Cubic YBi from first principles

YBi was built from YSb (Pm-3m) by replacing Sb by Bi.

The geometry is from r2SCAN (VASP, 450 eV cutoff) under symmetry constraints. Single-point runs followed with the hybrid HSE06 (VASP) and RPA@r2SCAN (VASP). Values from PBEsol (Quantum ESPRESSO) follow a separate relaxation.

Computing times, on virtual CPUs of a shared Intel Xeon server
Method | k-points | One run
r2SCAN (VASP) | 11×11×11 | not given
r2SCAN (GPAW) | 11×11×11 | 2.6 min on 2 CPUs
PBEsol (Quantum ESPRESSO) | 11×11×11 | not given
rMS-RPBEl (VASP) | 11×11×11 | not given
MS2 (GPAW) | 11×11×11 | 66 s on 2 CPUs
HSE06 (VASP) | 10×10×10 | not given
RPA@r2SCAN (VASP) | n/a | not given
One run is the wall time to compute the 2-atom cell from scratch, at fixed geometry with those k-points, plus any analysis of its bands, orbitals and charges, which differs between methods. HSE06 (VASP) takes its exact exchange from every second k-point along each axis. The RPA's time for a cell covers about twenty starts of its program, on the primitive cell and several k-meshes, which count as one run.

A machine-learned potential finds that this structure, once disturbed, distorts and gains at least 72 meV per atom. The RPA's numerical error is about 5 meV per atom in a crystal with a clear gap and 15 in one without, or at times three times that, so it doesn't resolve smaller differences. The Fermi velocity is from interpolated bands, which at times puts it 10 to 20% too low. HSE06 tends to make a metal's bands too wide and its moments too large, so a GGA is often nearer to measurement. The density of states is a broadened average over interpolated bands, and can be 20% or more from the value at the Fermi level itself.

The crystal is cubic (Pm-3m). Its primitive cell in POSCAR format:
YBi
1.0
3.8845 0 0
0 3.8845 0
0 0 3.8845
Y Bi
1 1
Direct
0 0 0
0.5 0.5 0.5

At 0 K, PBEsol finds it unstable against strain.

Property | r2SCAN | HSE06 | PBEsol | RPA@r2SCAN
Formation energy (eV/atom) | −0.747 | n/a | −0.700 | −0.775
Volume per atom (Å³) | 29.31 | n/a | 28.16 | n/a
Density of states at E_F (states/eV per atom) | 0.80 | 0.57 | 1.09 | n/a
Highest phonon at Γ (cm⁻¹) | n/a | n/a | 98 | n/a
Mean Fermi velocity (10⁵ m/s) | 3.4 | 4.4 | 3.4 | n/a

It has no band gap in r2SCAN, and the states at the Fermi level are mainly Y d and Bi p. It has none in HSE06 either. With 14×14×14 k-points in place of 11×11×11, r2SCAN gives a mean Fermi velocity of 3.9 × 10⁵ m/s.

A sample of this composition has been made, with a cell that fits Fm-3m (quoted by Ohonovskyi et al., 2026).